Relaxed structures: TiSe2

Biaxial strain was applied to a sheet of TiSe2 in its plane. Positive strain is tensile. Only the atoms relaxed in the strained cells.

A sheet of TiSe2, -1.2% biaxial strain in its plane, relaxed in PBEsol (VASP):
3
Lattice="3.4195 0 0 -1.7098 2.9614 0 0 0 16.2383" pbc="T T F"
Se 1.71 0.987 6.544
Ti 0 0 8.119
Se 0 1.974 9.695

A sheet of TiSe2, +1.2% biaxial strain in its plane, relaxed in PBEsol (VASP):
3
Lattice="3.5026 0 0 -1.7513 3.0333 0 0 0 16.2383" pbc="T T F"
Se 1.751 1.011 6.581
Ti 0 0 8.119
Se 0 2.022 9.657

A sheet of TiSe2, +2.4% biaxial strain in its plane, relaxed in PBEsol (VASP):
3
Lattice="3.5441 0 0 -1.7721 3.0693 0 0 0 16.2383" pbc="T T F"
Se 1.772 1.023 6.601
Ti 0 0 8.119
Se 0 2.046 9.637
